Relaxed structures: CoSi

Shear strain was applied to CoSi between [010] and [001]. The strain is the decrease of the right angle between them, in hundredths of a radian. Only the atoms relaxed in the strained cells.

CoSi (Immm), relaxed in r2SCAN (our DFT code):
{"group": "Immm", "cell": {"a": 2.87, "b": 4.858, "c": 6.587}, "sites": [["Co", "4i", 0, 0, 0.3007], ["Si", "4g", 0, 0.2461, 0]]}

CoSi (Immm), relaxed in vdW-DF3-opt1 (Quantum ESPRESSO):
{"group": "Immm", "cell": {"a": 2.855, "b": 4.906, "c": 6.587}, "sites": [["Co", "4i", 0, 0, 0.3002], ["Si", "4g", 0, 0.245, 0]]}

CoSi (Immm), relaxed in r2SCAN+rVV10 (our DFT code):
{"group": "Immm", "cell": {"a": 2.849, "b": 4.86, "c": 6.582}, "sites": [["Co", "4i", 0, 0, 0.3004], ["Si", "4g", 0, 0.2456, 0]]}

CoSi (Immm), relaxed in HISS (our DFT code):
{"group": "Immm", "cell": {"a": 2.729, "b": 4.898, "c": 6.526}, "sites": [["Co", "4i", 0, 0, 0.2997], ["Si", "4g", 0, 0.242, 0]]}

CoSi (Immm), +1.12% shear strain between [010] and [001], relaxed in r2SCAN (our DFT code):
{"group": "C2/m", "cell": {"a": 8.141, "b": 2.87, "c": 4.858, "beta": 125.99}, "sites": [["Co", "4i", 0.1993, 0.5, 0.6987], ["Si", "4i", 0.0005, 0, 0.7544]]}

CoSi (Immm), +1.12% shear strain between [010] and [001], relaxed in PBEsol (our DFT code):
{"group": "C2/m", "cell": {"a": 8.164, "b": 2.824, "c": 4.896, "beta": 126.2}, "sites": [["Co", "4i", 0.2002, 0.5, 0.6995], ["Si", "4i", 0.0005, 0, 0.7558]]}

CoSi (Immm), +1.12% shear strain between [010] and [001], relaxed in r2SCAN+rVV10 (our DFT code):
{"group": "C2/m", "cell": {"a": 8.138, "b": 2.85, "c": 4.86, "beta": 126.03}, "sites": [["Co", "4i", 0.1996, 0.5, 0.699], ["Si", "4i", 0.0005, 0, 0.7549]]}

CoSi (Immm), +1.12% shear strain between [010] and [001], relaxed in HISS (our DFT code):
{"group": "C2/m", "cell": {"a": 8.117, "b": 2.729, "c": 4.898, "beta": 126.47}, "sites": [["Co", "4i", 0.2002, 0.5, 0.6997], ["Si", "4i", 0.0004, 0, 0.7584]]}

CoSi (Immm), +2.25% shear strain between [010] and [001], relaxed in r2SCAN (our DFT code):
{"group": "C2/m", "cell": {"a": 8.097, "b": 2.87, "c": 4.858, "beta": 125.57}, "sites": [["Co", "4i", 0.1993, 0.5, 0.6981], ["Si", "4i", 0.0009, 0, 0.7548]]}

CoSi (Immm), +2.25% shear strain between [010] and [001], relaxed in PBEsol (our DFT code):
{"group": "C2/m", "cell": {"a": 8.12, "b": 2.824, "c": 4.896, "beta": 125.78}, "sites": [["Co", "4i", 0.2002, 0.5, 0.6987], ["Si", "4i", 0.0011, 0, 0.7563]]}

CoSi (Immm), +2.25% shear strain between [010] and [001], relaxed in r2SCAN+rVV10 (our DFT code):
{"group": "C2/m", "cell": {"a": 8.094, "b": 2.85, "c": 4.86, "beta": 125.61}, "sites": [["Co", "4i", 0.1996, 0.5, 0.6984], ["Si", "4i", 0.0009, 0, 0.7553]]}

CoSi (Immm), +2.25% shear strain between [010] and [001], relaxed in HISS (our DFT code):
{"group": "C2/m", "cell": {"a": 8.073, "b": 2.729, "c": 4.898, "beta": 126.05}, "sites": [["Co", "4i", 0.2002, 0.5, 0.6991], ["Si", "4i", 0.0008, 0, 0.7588]]}

CoSi (Immm), +3.38% shear strain between [010] and [001], relaxed in r2SCAN (our DFT code):
{"group": "C2/m", "cell": {"a": 8.053, "b": 2.87, "c": 4.859, "beta": 125.15}, "sites": [["Co", "4i", 0.1993, 0.5, 0.6975], ["Si", "4i", 0.0014, 0, 0.7553]]}

CoSi (Immm), +3.38% shear strain between [010] and [001], relaxed in PBEsol (our DFT code):
{"group": "C2/m", "cell": {"a": 8.076, "b": 2.824, "c": 4.897, "beta": 125.36}, "sites": [["Co", "4i", 0.2002, 0.5, 0.6979], ["Si", "4i", 0.0016, 0, 0.7569]]}

CoSi (Immm), +3.38% shear strain between [010] and [001], relaxed in vdW-DF3-opt1 (Quantum ESPRESSO):
{"group": "C2/m", "cell": {"a": 8.081, "b": 2.855, "c": 4.906, "beta": 125.42}, "sites": [["Co", "4i", 0.1998, 0.5, 0.6977], ["Si", "4i", 0.0017, 0, 0.7566]]}

CoSi (Immm), +3.38% shear strain between [010] and [001], relaxed in r2SCAN+rVV10 (our DFT code):
{"group": "C2/m", "cell": {"a": 8.049, "b": 2.85, "c": 4.861, "beta": 125.18}, "sites": [["Co", "4i", 0.1996, 0.5, 0.6977], ["Si", "4i", 0.0014, 0, 0.7558]]}

CoSi (Immm), +3.38% shear strain between [010] and [001], relaxed in HISS (our DFT code):
{"group": "C2/m", "cell": {"a": 8.029, "b": 2.729, "c": 4.898, "beta": 125.64}, "sites": [["Co", "4i", 0.2002, 0.5, 0.6986], ["Si", "4i", 0.0012, 0, 0.7592]]}

CoSi (Immm), +3.38% shear strain between [010] and [001], relaxed in HSE06 (our DFT code):
{"group": "C2/m", "cell": {"a": 8.082, "b": 2.748, "c": 4.945, "beta": 125.76}, "sites": [["Co", "4i", 0.2001, 0.5, 0.6981], ["Si", "4i", 0.0014, 0, 0.7592]]}
